Relaxed structures: In2Ga2P3As

The amount of Ge in In2Ga2P3As was varied, by putting it in place of one P atom (site 2 of 2) in cells of 32 and 16 atoms. In each cell the atoms and the lattice relaxed.

In2Ga2P3As (Pmm2), relaxed in PBEsol (Quantum ESPRESSO):
{"group": "Pmm2", "cell": {"a": 4.034, "b": 8.043, "c": 5.731}, "sites": [["As", "1a", 0, 0, 0.2701], ["Ga", "1c", 0.5, 0, 0.512], ["Ga", "1d", 0.5, 0.5, 0.4963], ["In", "2g", 0, 0.2565, 0.9953], ["P", "1b", 0, 0.5, 0.2718], ["P", "2h", 0.5, 0.2535, 0.7296]]}

Ge substituting for P (site 2 of 2) in In2Ga2P3As (Pmm2), 8.33% Ge, relaxed in PBEsol (Quantum ESPRESSO):
{"group": "Fmm2", "cell": {"a": 16.055, "b": 16.182, "c": 11.537}, "sites": [["As", "8b", 0.25, 0.25, 0.1144], ["As", "8d", 0.2493, 0, 0.6156], ["Ga", "8c", 0, 0.1243, 0.0029], ["Ga", "8c", 0, 0.1278, 0.5004], ["Ga", "16e", 0.2491, 0.125, 0.4944], ["Ge", "4a", 0, 0, 0.6099], ["In", "8d", 0.1207, 0, 0.756], ["In", "8d", 0.1218, 0, 0.2533], ["In", "16e", 0.1221, 0.2487, 0.7516], ["P", "4a", 0, 0, 0.1146], ["P", "8c", 0, 0.2486, 0.1138], ["P", "16e", 0.1238, 0.1263, 0.383], ["P", "16e", 0.1239, 0.1252, 0.8867]]}

Ge substituting for P (site 2 of 2) in In2Ga2P3As (Pmm2), 16.7% Ge, relaxed in PBEsol (Quantum ESPRESSO):
16
Lattice="-4.0676 0 -5.852 4.0676 0 -5.852 0 -7.921 0" pbc="T T T"
Ge 0 -3.961 -10.053
As 0 0 -10.124
Ga -2.031 0 -8.723
Ga 2.031 0 -8.723
P -2.03 -5.929 -7.425
P 2.03 -5.929 -7.425
P -2.03 -1.992 -7.425
P 2.03 -1.992 -7.425
In 0 -5.885 -5.884
In 0 -2.036 -5.884
As 0 0 -4.262
P 0 -3.961 -4.242
Ga -1.994 -3.961 -2.931
Ga 1.994 -3.961 -2.931
In 0 -5.886 -0.088
In 0 -2.035 -0.088
